Relaxed structures: GeSi4

In GeSi4, every Ge atom was replaced by C or Sn. Each began in the structure of GeSi4, and the atoms and the lattice relaxed within its symmetry.

CSi4 (Imma), relaxed in PBE (VASP):
{"group": "Imma", "cell": {"a": 3.539, "b": 3.542, "c": 25.419}, "sites": [["C", "4e", 0, 0.25, 0.9325], ["Si", "4e", 0, 0.25, 0.1066], ["Si", "4e", 0, 0.25, 0.3354], ["Si", "4e", 0, 0.25, 0.5289], ["Si", "4e", 0, 0.25, 0.7212]]}

SnSi4 (Imma), relaxed in PBE (VASP):
{"group": "Imma", "cell": {"a": 4.019, "b": 4.021, "c": 28.643}, "sites": [["Si", "4e", 0, 0.25, 0.1151], ["Si", "4e", 0, 0.25, 0.5231], ["Si", "4e", 0, 0.25, 0.7274], ["Si", "4e", 0, 0.25, 0.9306], ["Sn", "4e", 0, 0.25, 0.3288]]}

SnSi4 (Imma), held on the lattice of GeSi4, relaxed in PBE (VASP):
{"group": "Imma", "cell": {"a": 3.903, "b": 3.904, "c": 27.567}, "sites": [["Si", "4e", 0, 0.25, 0.3855], ["Si", "4e", 0, 0.25, 0.5691], ["Si", "4e", 0, 0.25, 0.7724], ["Si", "4e", 0, 0.25, 0.977], ["Sn", "4e", 0, 0.25, 0.1709]]}
